Relaxed structures: InGa5AlAs7

One point defect at a time was put into InGa5AlAs7: Ga vacancy (site 2 of 5); As vacancy (site 1 of 7); As vacancy (site 4 of 7). The perfect cell has 42 atoms. Its lattice was held, and the atoms relaxed.

A neutral Ga vacancy (site 2 of 5) in InGa5AlAs7 (R3m), 42-atom cell, spin-polarized, relaxed in r2SCAN:
41
Lattice="6.0784 -3.5093 0 6.0784 3.5093 0 -2.0261 1.1698 23.1915" pbc="T T T"
As 4.054 -2.341 0.664
As 2.028 1.169 0.666
As 6.08 1.168 0.666
Al 4.057 -2.343 3.128
Al 2.027 1.172 3.128
Al 6.077 1.167 3.128
As 2.028 -1.171 3.933
As 6.079 -1.171 3.942
As 4.054 2.339 3.942
In 2.023 -1.168 6.575
In 6.076 -1.17 6.583
In 4.052 2.341 6.583
As 4.049 0 7.647
As 8.103 0.003 7.647
As 0 0 7.653
Ga 0 0 10.109
Ga 4.051 0 10.101
Ga 8.104 0.001 10.101
As 4.048 -2.337 10.911
As 2.029 1.172 10.911
As 6.078 1.167 10.911
Ga 4.051 -2.339 13.389
Ga 2.027 1.171 13.389
Ga 6.078 1.169 13.389
As 2.015 -1.164 14.189
As 6.078 -1.18 14.189
As 4.061 2.345 14.189
Ga 6.079 -1.218 16.681
Ga 1.986 -1.147 16.682
Ga 4.094 2.364 16.681
As 4.052 0 17.406
As 8.104 0 17.406
As 0 0 17.596
Ga 4.052 -0.001 19.875
Ga 8.105 0.001 19.875
As 4.141 -2.391 20.56
As 1.935 1.119 20.561
As 6.076 1.274 20.561
Ga 4.066 -2.348 23.008
Ga 2.018 1.163 23.006
Ga 6.08 1.18 23.006

A neutral Ga vacancy (site 2 of 5) in InGa5AlAs7 (R3m), 42-atom cell, spin-polarized, relaxed in PBEsol:
41
Lattice="6.07 -3.5045 0 6.07 3.5045 0 -2.0233 1.1682 23.1431" pbc="T T T"
As 4.049 -2.337 0.624
As 2.021 1.175 0.623
As 6.063 1.167 0.623
Al 4.052 -2.339 3.088
Al 2.023 1.176 3.088
Al 6.063 1.165 3.088
As 2.022 -1.167 3.9
As 6.069 -1.168 3.919
As 4.046 2.337 3.919
In 2.019 -1.166 6.535
In 6.068 -1.17 6.552
In 4.047 2.338 6.552
As 0.002 -0.001 7.639
As 4.042 -0.001 7.629
As 8.092 0.005 7.629
Ga 0.001 0 10.102
Ga 4.046 -0.001 10.089
Ga 8.093 0.001 10.089
As 4.043 -2.334 10.907
As 2.028 1.171 10.906
As 6.07 1.163 10.906
Ga 4.045 -2.335 13.39
Ga 2.027 1.17 13.39
Ga 6.07 1.164 13.39
As 2.011 -1.161 14.192
As 6.071 -1.184 14.195
As 4.061 2.343 14.195
Ga 6.074 -1.236 16.692
Ga 1.97 -1.138 16.689
Ga 4.108 2.367 16.692
As 4.051 -0.003 17.39
As 8.098 -0.002 17.39
As 0.006 -0.003 17.687
Ga 4.044 -0.003 19.871
Ga 8.094 0.003 19.871
As 4.214 -2.433 20.462
As 1.857 1.076 20.459
As 6.067 1.358 20.459
Ga 4.058 -2.343 22.912
Ga 2.006 1.161 22.91
Ga 6.067 1.187 22.91

A neutral As vacancy (site 1 of 7) in InGa5AlAs7 (R3m), 42-atom cell, relaxed in r2SCAN (doubtful: the cells may differ in a second way, such as a distortion that only some of them made, so their differences needn't come from the stated change):
41
Lattice="6.0784 -3.5093 0 6.0784 3.5093 0 -2.0261 1.1698 23.1915" pbc="T T T"
As 6.208 1.095 0.578
As 10.157 1.107 0.628
As 2.094 1.178 0.628
Al 6.157 1.124 3.067
Al 10.144 1.127 3.101
Al 2.07 1.18 3.101
As 2.065 -1.174 3.903
As 6.102 -1.201 3.903
As 4.119 2.301 3.899
In 2.043 -1.175 6.561
In 6.091 -1.181 6.561
In 4.08 2.324 6.557
As 0.016 -0.009 7.628
As 4.068 -0.009 7.628
As 8.124 -0.011 7.612
Ga 4.053 0.001 10.084
Ga 8.103 0.001 10.076
Ga 6.077 3.508 10.084
As 4.049 -2.338 10.896
As 2.023 1.172 10.896
As 6.075 1.172 10.909
Ga 2.011 1.181 13.369
Ga 6.057 1.182 13.391
Ga 10.113 1.177 13.369
As 2.015 -1.158 14.193
As 6.063 -1.166 14.193
As 4.018 2.359 14.208
Ga 6.06 -1.133 16.67
Ga 8.064 2.337 16.67
Ga 3.98 2.381 16.692
As 4.035 0.035 17.465
As 6.039 3.506 17.465
As 8.022 0.047 17.588
Ga 4.052 0.06 19.931
Ga 6.026 3.48 19.931
Ga 7.794 0.179 20.139
As 1.99 1.208 20.66
As 10.08 1.182 20.66
Ga 6.199 1.1 22.698
Ga -1.957 1.139 23.088
Ga 2.088 1.125 23.088

A neutral As vacancy (site 1 of 7) in InGa5AlAs7 (R3m), 42-atom cell, relaxed in PBEsol (doubtful: the cells may differ in a second way, such as a distortion that only some of them made, so their differences needn't come from the stated change):
41
Lattice="6.07 -3.5045 0 6.07 3.5045 0 -2.0233 1.1682 23.1431" pbc="T T T"
As 8.092 -2.256 0.567
As 6.137 1.129 0.568
As 10.046 1.13 0.567
Al 6.108 1.146 3.039
Al 10.072 1.146 3.038
Al 2.02 1.218 3.038
As 6.04 -1.183 3.868
As 2.021 -1.135 3.868
As 4.07 2.323 3.867
In 2.023 -1.157 6.509
In 6.06 -1.174 6.509
In 4.054 2.332 6.507
As 4.048 0.002 7.611
As 8.092 0.001 7.585
As 6.069 3.503 7.611
Ga 4.05 0.001 10.075
Ga 8.092 0.001 10.057
Ga 6.071 3.501 10.075
As 2.025 1.17 10.884
As 6.074 1.166 10.903
As 10.116 1.166 10.884
Ga 2.026 1.169 13.366
Ga 6.075 1.166 13.395
Ga 10.118 1.166 13.366
As 2.038 -1.162 14.195
As 6.072 -1.183 14.195
As 4.04 2.34 14.193
Ga 2.029 -1.17 16.685
Ga 6.075 -1.172 16.685
Ga 4.05 2.335 16.681
As 4.081 0.016 17.514
As 8.069 0.014 17.515
As 6.073 3.467 17.514
Ga 4.232 0.117 20.022
Ga 7.904 0.109 20.025
Ga 6.062 3.286 20.022
As 4.045 -2.33 20.6
As 2.017 1.166 20.6
Ga 6.07 1.168 22.501
Ga 4.045 -2.335 23.026
Ga 2.022 1.169 23.026

A neutral As vacancy (site 4 of 7) in InGa5AlAs7 (R3m), 42-atom cell, spin-polarized, relaxed in r2SCAN (doubtful: the cells may differ in a second way, such as a distortion that only some of them made, so their differences needn't come from the stated change):
41
Lattice="6.0784 -3.5093 0 6.0784 3.5093 0 -2.0261 1.1698 23.1915" pbc="T T T"
As 4.042 -2.333 0.727
As 2.017 1.179 0.729
As 6.083 1.178 0.738
Al 4.08 -2.312 3.206
Al 2.053 1.18 3.208
Al 6.133 1.189 3.22
As 6.109 -1.153 4.02
As 4.094 2.352 3.982
As 2.082 -1.137 4.062
In 4.224 2.295 6.62
In 6.107 -1.144 6.688
In 2.201 -1.045 6.752
As 8.225 0.025 7.577
As 0.096 0.013 7.754
As 4.23 0.081 7.946
Ga 8.515 -0.173 9.934
Ga 6.113 3.313 10.229
Ga 4.434 0.25 10.526
As 4.152 -2.264 10.896
As 2.059 1.141 10.887
Ga 5.807 1.118 12.937
Ga 9.975 1.135 13.316
Ga 1.868 1.177 13.317
As 7.872 2.284 13.956
As 5.915 -1.147 14.055
As 3.921 2.304 14.074
Ga 5.975 -1.151 16.519
Ga 3.98 2.308 16.536
Ga 7.96 2.301 16.455
As 3.927 -0.032 17.321
As 8.021 -0.016 17.328
As 5.989 3.513 17.331
Ga 3.983 -0.012 19.797
Ga 8.053 -0.002 19.8
Ga 6.028 3.51 19.805
As 1.977 1.172 20.631
As 6.024 1.164 20.607
As 10.081 1.165 20.627
Ga 2.017 1.179 23.103
Ga 6.066 1.175 23.081
Ga 10.119 1.175 23.096

A neutral As vacancy (site 4 of 7) in InGa5AlAs7 (R3m), 42-atom cell, spin-polarized, relaxed in PBEsol (doubtful: the cells may differ in a second way, such as a distortion that only some of them made, so their differences needn't come from the stated change):
41
Lattice="6.07 -3.5045 0 6.07 3.5045 0 -2.0233 1.1682 23.1431" pbc="T T T"
As 2.013 1.178 0.727
As 6.074 1.174 0.739
As 10.104 1.172 0.725
Al 4.069 -2.314 3.207
Al 2.045 1.174 3.208
Al 6.122 1.182 3.223
As 6.095 -1.16 4.027
As 4.084 2.344 3.984
As 2.074 -1.139 4.066
In 4.218 2.275 6.618
In 6.085 -1.157 6.687
In 2.17 -1.057 6.746
As 8.204 0.009 7.563
As 0.081 -0.002 7.779
As 4.203 0.061 7.938
Ga 8.445 -0.161 9.939
Ga 6.083 3.242 10.258
Ga 4.463 0.263 10.493
As 2.062 1.106 10.847
As 4.146 -2.256 10.855
Ga 5.829 1.15 12.888
Ga 1.877 1.19 13.273
Ga 9.969 1.155 13.275
As 7.873 2.3 13.925
As 5.918 -1.119 14.002
As 3.931 2.316 14.026
Ga 7.955 2.306 16.417
Ga 5.976 -1.136 16.468
Ga 3.987 2.312 16.49
As 3.928 -0.025 17.276
As 8.021 -0.01 17.282
As 5.988 3.521 17.285
Ga 3.981 -0.008 19.75
Ga 8.047 0 19.753
Ga 6.023 3.512 19.758
As 1.978 1.174 20.587
As 6.02 1.166 20.556
As 10.07 1.166 20.582
Ga 6.057 1.173 23.031
Ga 2.014 1.177 23.057
Ga 10.105 1.173 23.051
